Relaxed structures from a DFT study of Cu on Al's site in Al2O3 (R-3c); neutral

They can include metastable forms, forms that only their symmetry keeps from distorting, and reference structures, such as a clean host or a free molecule. Many lattices were held, and may come from another functional.

A supercell with the defect (31 Al, 1 Cu and 48 O atoms, net moment 2 μB), relaxed in r2SCAN:
80
Lattice="-4.7539 -8.2341 0 -9.5079 0 0 -4.7539 -2.7447 -8.6536" pbc="T T T"
Al -14.262 -8.234 -8.415
Al -9.514 -8.224 -8.417
Al -11.873 -4.117 -8.417
Al -7.137 -4.127 -8.417
O -13.352 -9.603 -7.571
O -8.545 -9.544 -7.583
O -15.901 -8.336 -7.572
O -11.155 -8.347 -7.569
O -13.531 -6.761 -7.572
O -8.777 -6.744 -7.573
O -10.961 -5.495 -7.574
O -6.209 -5.487 -7.569
O -13.5 -4.296 -7.582
O -8.785 -4.228 -7.573
O -11.16 -2.632 -7.57
O -6.477 -2.627 -7.583
Al -11.883 -6.865 -6.73
Al -7.129 -6.859 -6.73
Al -9.511 -2.745 -6.73
Cu -4.753 -2.746 -6.723
Al -16.64 -9.6 -6.256
Al -11.889 -9.61 -6.255
Al -14.256 -5.492 -6.255
Al -9.508 -5.489 -6.252
O -14.991 -9.718 -5.408
O -10.269 -9.7 -5.362
O -12.614 -8.125 -5.407
O -7.857 -8.12 -5.406
O -15.181 -6.862 -5.407
O -10.427 -6.861 -5.407
O -12.61 -5.606 -5.405
O -7.86 -5.601 -5.407
O -10.236 -4.009 -5.407
O -5.482 -4.044 -5.363
O -12.773 -2.725 -5.362
O -8.056 -2.745 -5.405
Al -14.262 -8.235 -4.566
Al -9.498 -8.219 -4.558
Al -11.877 -4.133 -4.558
Al -7.149 -4.117 -4.558
Al -11.887 -6.866 -4.087
Al -7.126 -6.861 -4.088
Al -9.511 -2.741 -4.087
Al -4.754 -2.744 -4.086
O -10.966 -8.232 -3.24
O -6.209 -8.233 -3.243
O -13.533 -6.974 -3.243
O -8.778 -6.969 -3.245
O -11.155 -5.38 -3.246
O -6.404 -5.379 -3.24
O -8.591 -4.117 -3.246
O -3.83 -4.117 -3.241
O -11.154 -2.855 -3.239
O -6.404 -2.859 -3.24
O -8.781 -1.26 -3.243
O -4.027 -1.258 -3.24
Al -9.508 -5.49 -2.403
Al -4.75 -5.49 -2.404
Al -7.133 -1.376 -2.404
Al -2.378 -1.369 -2.403
Al -14.262 -8.234 -1.918
Al -9.509 -8.236 -1.922
Al -11.886 -4.115 -1.922
Al -7.128 -4.118 -1.922
O -12.613 -8.349 -1.076
O -7.863 -8.346 -1.09
O -10.236 -6.751 -1.084
O -5.481 -6.752 -1.077
O -12.803 -5.486 -1.09
O -8.052 -5.49 -1.084
O -10.235 -4.23 -1.084
O -5.481 -4.23 -1.08
O -7.858 -2.639 -1.09
O -3.106 -2.634 -1.081
O -10.429 -1.371 -1.076
O -5.675 -1.374 -1.08
Al -11.882 -6.858 -0.247
Al -7.135 -6.861 -0.247
Al -9.506 -2.749 -0.247
Al -4.754 -2.745 -0.238

A supercell with the defect (63 Al, 1 Cu and 96 O atoms, net moment 2 μB), relaxed in r2SCAN:
160
Lattice="9.5079 -5.4894 -4.3268 0 10.9788 -4.3268 9.5079 5.4894 4.3268" pbc="T T T"
Cu 9.508 5.489 -6.723
Al 9.513 2.743 -6.256
Al 7.127 6.858 -6.256
Al 11.884 6.867 -6.256
O 8.779 -1.481 -5.409
O 8.587 1.372 -5.41
O 11.16 2.631 -5.406
O 8.78 4.19 -5.361
O 6.206 5.488 -5.406
O 10.997 5.509 -5.361
O 4.025 6.75 -5.409
O 8.746 6.769 -5.361
O 13.534 6.751 -5.41
O 6.402 8.346 -5.41
O 11.157 8.349 -5.406
Al 9.508 0.004 -4.568
Al 7.113 4.116 -4.556
Al 11.894 4.102 -4.556
Al 4.757 8.232 -4.568
Al 9.516 8.25 -4.556
Al 14.258 8.233 -4.568
Al 9.501 -2.733 -4.092
Al 7.131 1.371 -4.087
Al 11.885 1.369 -4.088
Al 4.751 5.491 -4.088
Al 9.508 5.489 -4.084
Al 14.263 5.49 -4.087
Al 2.39 9.607 -4.092
Al 7.13 9.607 -4.087
Al 11.888 9.608 -4.088
Al 16.632 9.595 -4.092
O 10.471 -4.054 -3.257
O 0.761 9.427 -3.257
O 17.291 11.095 -3.257
O 7.859 -2.856 -3.243
O 5.482 -1.26 -3.246
O 10.236 -1.253 -3.248
O 8.051 0 -3.245
O 12.806 0 -3.246
O 5.482 1.262 -3.246
O 10.236 1.264 -3.245
O 3.107 2.856 -3.247
O 7.856 2.854 -3.241
O 12.614 2.853 -3.244
O 5.671 4.118 -3.244
O 10.432 4.117 -3.237
O 15.182 4.117 -3.246
O 3.105 5.378 -3.246
O 7.857 5.376 -3.237
O 12.617 5.377 -3.241
O 5.485 6.972 -3.246
O 10.235 6.976 -3.237
O 14.99 6.972 -3.245
O 3.305 8.23 -3.247
O 8.051 8.238 -3.241
O 12.803 8.232 -3.246
O 17.56 8.235 -3.243
O 5.483 9.496 -3.245
O 10.238 9.498 -3.244
O 14.983 9.491 -3.247
O 3.105 11.09 -3.243
O 7.859 11.09 -3.246
O 12.613 11.09 -3.246
Al 7.131 -1.373 -2.403
Al 11.884 -1.371 -2.405
Al 4.753 2.744 -2.404
Al 9.508 2.746 -2.402
Al 14.262 2.744 -2.404
Al 2.379 6.862 -2.405
Al 7.132 6.861 -2.402
Al 11.884 6.861 -2.402
Al 16.639 6.862 -2.403
Al 4.753 10.979 -2.403
Al 9.508 10.979 -2.404
Al 14.261 10.977 -2.405
Al 4.755 -0.001 -1.925
Al 9.508 0.002 -1.925
Al 14.259 0 -1.926
Al 2.379 4.12 -1.926
Al 7.132 4.119 -1.918
Al 11.883 4.117 -1.918
Al 16.639 4.119 -1.925
Al 4.756 8.233 -1.925
Al 9.509 8.232 -1.918
Al 14.26 8.233 -1.925
Al 11.886 12.348 -1.926
Al 7.13 12.35 -1.925
O 3.836 -1.373 -1.083
O 8.588 -1.368 -1.08
O 13.34 -1.371 -1.082
O 1.649 -0.112 -1.077
O 6.403 -0.111 -1.082
O 11.157 -0.109 -1.083
O 15.905 -0.112 -1.092
O 4.028 1.483 -1.083
O 8.779 1.484 -1.082
O 13.532 1.484 -1.084
O 18.289 1.484 -1.077
O 1.459 2.75 -1.092
O 6.211 2.745 -1.081
O 10.964 2.745 -1.079
O 15.717 2.747 -1.083
O 4.027 4.007 -1.084
O 8.78 4.006 -1.078
O 13.533 4.007 -1.081
O 1.65 5.601 -1.082
O 6.403 5.601 -1.079
O 11.156 5.601 -1.078
O 15.91 5.6 -1.082
O 3.835 6.861 -1.083
O 8.587 6.862 -1.078
O 13.34 6.861 -1.082
O 6.403 8.123 -1.082
O 11.157 8.123 -1.079
O 15.907 8.122 -1.08
O 4.028 9.715 -1.08
O 8.779 9.717 -1.082
O 13.532 9.717 -1.083
O 6.21 10.979 -1.082
O 10.964 10.977 -1.084
O 8.778 12.238 -1.083
O 6.401 13.833 -1.083
O 11.16 13.83 -1.092
O 8.586 15.096 -1.077
Al 2.381 1.378 -0.248
Al 7.132 1.372 -0.241
Al 11.884 1.373 -0.241
Al 16.632 1.373 -0.248
Al 4.754 5.49 -0.241
Al 9.508 5.489 -0.235
Al 14.262 5.49 -0.241
Al 7.13 9.606 -0.241
Al 11.885 9.606 -0.241
Al 9.51 13.717 -0.248
Al 4.758 2.746 0.239
Al 9.508 2.745 0.241
Al 14.258 2.748 0.239
Al 7.131 6.862 0.241
Al 11.885 6.862 0.241
Al 9.507 10.974 0.239
O 5.675 1.372 1.081
O 10.428 1.371 1.08
O 15.17 1.378 1.081
O 3.117 2.642 1.081
O 7.859 2.634 1.083
O 12.612 2.634 1.079
O 5.483 4.229 1.079
O 10.235 4.228 1.084
O 8.052 5.491 1.084
O 12.805 5.489 1.083
O 10.237 6.749 1.084
O 5.481 6.752 1.08
O 7.86 8.345 1.083
O 10.429 9.605 1.079
O 7.858 10.867 1.081
O 10.237 12.448 1.081
Al 7.13 4.119 1.922
Al 11.883 4.115 1.922
Al 9.51 8.234 1.922
Al 9.508 5.489 2.41

A supercell with the defect (31 Al, 1 Cu and 48 O atoms, net moment 2 μB), relaxed in HSE06:
80
Lattice="-4.7509 -8.2288 0 -9.5018 0 0 -4.7509 -2.7429 -8.6486" pbc="T T T"
Al -14.253 -8.229 -8.409
Al -9.507 -8.22 -8.411
Al -11.867 -4.114 -8.411
Al -7.132 -4.123 -8.411
O -13.343 -9.597 -7.568
O -8.545 -9.546 -7.578
O -15.892 -8.331 -7.568
O -11.148 -8.341 -7.565
O -13.523 -6.755 -7.569
O -8.772 -6.74 -7.569
O -10.954 -5.49 -7.569
O -6.205 -5.484 -7.566
O -13.496 -4.285 -7.577
O -8.779 -4.225 -7.569
O -11.152 -2.63 -7.566
O -6.464 -2.626 -7.578
Al -11.876 -6.86 -6.728
Al -7.125 -6.855 -6.728
Al -9.505 -2.743 -6.728
Cu -4.751 -2.744 -6.709
Al -16.629 -9.593 -6.253
Al -11.883 -9.603 -6.252
Al -14.247 -5.49 -6.252
Al -9.502 -5.486 -6.248
O -14.981 -9.712 -5.405
O -10.259 -9.697 -5.366
O -12.606 -8.12 -5.405
O -7.853 -8.114 -5.403
O -15.171 -6.857 -5.405
O -10.421 -6.857 -5.404
O -12.602 -5.602 -5.403
O -7.855 -5.597 -5.405
O -10.231 -4.006 -5.405
O -5.477 -4.036 -5.367
O -12.771 -2.725 -5.366
O -8.051 -2.743 -5.403
Al -14.253 -8.229 -4.565
Al -9.493 -8.215 -4.557
Al -11.87 -4.129 -4.557
Al -7.143 -4.114 -4.557
Al -11.879 -6.862 -4.084
Al -7.122 -6.856 -4.085
Al -9.505 -2.739 -4.084
Al -4.751 -2.742 -4.078
O -10.958 -8.227 -3.239
O -6.205 -8.228 -3.242
O -13.524 -6.969 -3.242
O -8.772 -6.965 -3.244
O -11.149 -5.376 -3.244
O -6.4 -5.374 -3.24
O -8.585 -4.114 -3.244
O -3.828 -4.114 -3.24
O -11.148 -2.854 -3.239
O -6.4 -2.856 -3.239
O -8.776 -1.258 -3.242
O -4.025 -1.257 -3.24
Al -9.502 -5.486 -2.403
Al -4.748 -5.487 -2.403
Al -7.129 -1.374 -2.404
Al -2.376 -1.368 -2.403
Al -14.253 -8.229 -1.917
Al -9.504 -8.23 -1.92
Al -11.878 -4.112 -1.92
Al -7.125 -4.115 -1.92
O -12.605 -8.343 -1.077
O -7.858 -8.341 -1.088
O -10.23 -6.747 -1.084
O -5.478 -6.747 -1.078
O -12.795 -5.483 -1.089
O -8.047 -5.486 -1.084
O -10.229 -4.227 -1.084
O -5.477 -4.227 -1.08
O -7.853 -2.636 -1.089
O -3.104 -2.632 -1.081
O -10.423 -1.37 -1.077
O -5.671 -1.373 -1.08
Al -11.875 -6.854 -0.248
Al -7.13 -6.857 -0.247
Al -9.5 -2.747 -0.248
Al -4.751 -2.743 -0.239

A supercell with the defect (31 Al, 1 Cu and 48 O atoms, net moment 2 μB), relaxed in PBEsol:
80
Lattice="-4.7727 -8.2666 0 -9.5455 0 0 -4.7727 -2.7555 -8.6721" pbc="T T T"
Al -14.318 -8.267 -8.431
Al -9.552 -8.257 -8.432
Al -11.92 -4.133 -8.432
Al -7.165 -4.143 -8.432
O -13.402 -9.64 -7.588
O -8.577 -9.581 -7.598
O -15.966 -8.37 -7.59
O -11.2 -8.38 -7.586
O -13.586 -6.785 -7.59
O -8.813 -6.768 -7.59
O -11.002 -5.516 -7.591
O -6.232 -5.509 -7.587
O -13.554 -4.316 -7.597
O -8.821 -4.246 -7.589
O -11.205 -2.64 -7.587
O -6.505 -2.635 -7.598
Al -11.931 -6.892 -6.748
Al -7.157 -6.886 -6.748
Al -9.549 -2.755 -6.748
Cu -4.772 -2.756 -6.74
Al -16.709 -9.639 -6.268
Al -11.934 -9.649 -6.267
Al -14.313 -5.511 -6.267
Al -9.546 -5.511 -6.263
O -15.05 -9.758 -5.421
O -10.31 -9.739 -5.37
O -12.663 -8.156 -5.42
O -7.887 -8.15 -5.418
O -15.243 -6.888 -5.42
O -10.47 -6.888 -5.419
O -12.659 -5.631 -5.417
O -7.891 -5.625 -5.419
O -5.502 -4.06 -5.371
O -10.276 -4.023 -5.42
O -8.091 -2.755 -5.417
O -12.825 -2.735 -5.371
Al -14.318 -8.267 -4.581
Al -9.535 -8.251 -4.571
Al -11.924 -4.151 -4.571
Al -7.179 -4.132 -4.571
Al -11.934 -6.894 -4.094
Al -7.154 -6.888 -4.094
Al -9.549 -2.751 -4.094
Al -4.773 -2.755 -4.095
O -6.232 -8.265 -3.251
O -13.587 -7.003 -3.25
O -8.813 -6.998 -3.253
O -11.201 -5.4 -3.253
O -8.623 -4.133 -3.253
O -8.818 -1.262 -3.251
O -11.007 -8.265 -3.248
O -6.431 -5.398 -3.248
O -3.844 -4.133 -3.248
O -11.199 -2.868 -3.247
O -6.43 -2.871 -3.247
O -4.044 -1.26 -3.248
Al -9.545 -5.511 -2.413
Al -4.769 -5.512 -2.413
Al -7.162 -1.381 -2.413
Al -2.388 -1.374 -2.412
Al -14.319 -8.267 -1.92
Al -9.547 -8.269 -1.924
Al -11.933 -4.131 -1.924
Al -7.157 -4.133 -1.924
O -12.663 -8.384 -1.079
O -7.893 -8.381 -1.092
O -10.276 -6.777 -1.088
O -5.501 -6.777 -1.08
O -12.856 -5.508 -1.092
O -8.086 -5.511 -1.087
O -10.275 -4.249 -1.088
O -5.501 -4.248 -1.083
O -7.889 -2.647 -1.093
O -3.118 -2.643 -1.084
O -10.473 -1.376 -1.079
O -5.699 -1.379 -1.083
Al -11.929 -6.886 -0.251
Al -7.163 -6.888 -0.251
Al -9.545 -2.76 -0.252
Al -4.773 -2.756 -0.243
